Computed properties of Rh2Fe3 (I4/mmm)

Rh2Fe3 was built from Rh2Ni3 (I4/mmm) by replacing Ni by Fe.

We optimised the atoms and lattice with plane-wave r2SCAN, keeping the symmetry. For comparison we relaxed it with the hybrid HSE06, PBEsol and the machine-learned potential PET-OMat-S.

Computing times, on virtual CPUs of a shared AMD EPYC server
Method | k-points | One run
r2SCAN | 14×14×14 | 2.3 min on 1 CPU
PBEsol | 14×14×14 | 87 s on 1 CPU
r2SCAN+rVV10 | 14×14×14 | 1.7 min on 1 CPU
HSE06 | 11×11×11 | 50 s on 16 CPUs
PET-OMat-S | n/a | under 1 s on 1 CPU
PBEsol+DMFT (w2dynamics) | 12×12×12 | not given
One run is the wall time to compute the 5-atom cell from scratch, at fixed geometry with those k-points, plus any analysis of its bands, orbitals and charges, which differs between methods. DMFT's k-points and times are for primitive cells, which can have fewer atoms, and one run covers its bands and all the iterations of its loop.

The cell's proportions changed by 32% as it relaxed. HSE06 tends to make a metal's bands too wide and its moments too large, so a GGA is often nearer to measurement. The density of states is a broadened average over interpolated bands, and can be 20% or more from the value at the Fermi level itself. Bulk Rh2Fe3 was computed with parallel spins. At its relaxed geometry under PBEsol, the lower of two antiparallel starts ends about 15 meV per magnetic atom higher, and no other order was tried.

Property | Method and value
Formation energy (eV/atom) | r2SCAN gives −0.206, HSE06 gives −0.468, PBEsol gives 0.028, PET-OMat-S gives −0.034
Spin moment per atom (μB) | r2SCAN gives 2.30, HSE06 gives 2.43, PBEsol gives 2.14
Volume per atom (Å³) | r2SCAN gives 13.10, HSE06 gives 13.34, PBEsol gives 12.65, PET-OMat-S gives 13.19
Bulk modulus (GPa) | PBEsol gives 205, PET-OMat-S gives 183
Density of states at E_F (states/eV per atom) | r2SCAN gives 0.65, HSE06 gives 0.29, PBEsol gives 1.00
Shear modulus (GPa) | PBEsol gives 86, PET-OMat-S gives 72
Debye temperature from elasticity (K) | PBEsol gives 424, PET-OMat-S gives 391
Highest phonon at Γ (cm⁻¹) | r2SCAN gives 280, PBEsol gives 270, PET-OMat-S gives 261

It has no band gap in r2SCAN, and the states at the Fermi level are mainly Fe d. It has none in HSE06 either. Dynamical mean-field theory (PBEsol+DMFT in w2dynamics; U = 6.6 eV and J = 0.82 eV on Fe d; U = 4.5 eV and J = 0.67 eV on Rh d) describes the paramagnet at 600 K. Such results depend on U and J. The paramagnet is a bad metal, in which d electrons of Fe scatter too strongly to form quasiparticles, so it has no mass enhancement. It has unscreened d moments of up to 2.7 μB.

At 0 K, r2SCAN finds no imaginary vibration at the zone centre.

Tetragonal, I4/mmm (No. 139), with a = 2.953 Å, c = 15.023 Å
Fe 2a (0, 0, 0), 4e (0, 0, 0.2032)
Rh 4e (0, 0, 0.3994)